Relaxed structures: Y2Sc3N5

The amount of C in Y2Sc3N5 was varied, by putting it in place of one N atom (site 1 of 3) in cells of 20 and 10 atoms. In each cell the atoms and the lattice relaxed.

C substituting for N (site 1 of 3) in Y2Sc3N5 (Immm), 10% C, relaxed in PBEsol (VASP):
20
Lattice="3.2853 4.6746 0 -3.2848 4.6742 0 -1.6427 -2.3373 8.2191" pbc="T T T"
Sc -0.005 0.014 0.011
Sc 0.005 4.66 0.011
N -1.642 4.674 1.607
N 1.643 4.674 1.606
Y -1.654 2.339 1.657
Y -1.631 7.01 1.657
Sc -3.285 4.66 3.308
Sc 0 4.689 3.308
C 0 2.337 3.404
N 0 7.012 3.399
N -1.643 0 4.837
N -1.642 4.674 4.833
Sc -1.665 2.338 4.941
Sc -1.619 7.01 4.941
Y 0 0.012 6.533
Y 0.001 4.662 6.533
N -3.285 2.337 6.572
N 0 2.337 6.61
N -1.643 0 8.208
N -1.642 4.674 8.217

C substituting for N (site 1 of 3) in Y2Sc3N5 (Immm), 20% C, relaxed in PBEsol (VASP):
10
Lattice="-3.2887 0 0 0 4.6836 0 1.6444 -2.3418 -8.2835" pbc="T T T"
Sc -1.644 2.342 -8.266
Y 0 0 -6.656
N 0 2.342 -6.681
C -1.644 0 -4.854
Sc -1.644 2.342 -4.947
N 0 2.342 -3.397
Sc 0 0 -3.254
Y -1.644 2.342 -1.707
N -1.644 0 -1.637
N 0 2.342 -0.019
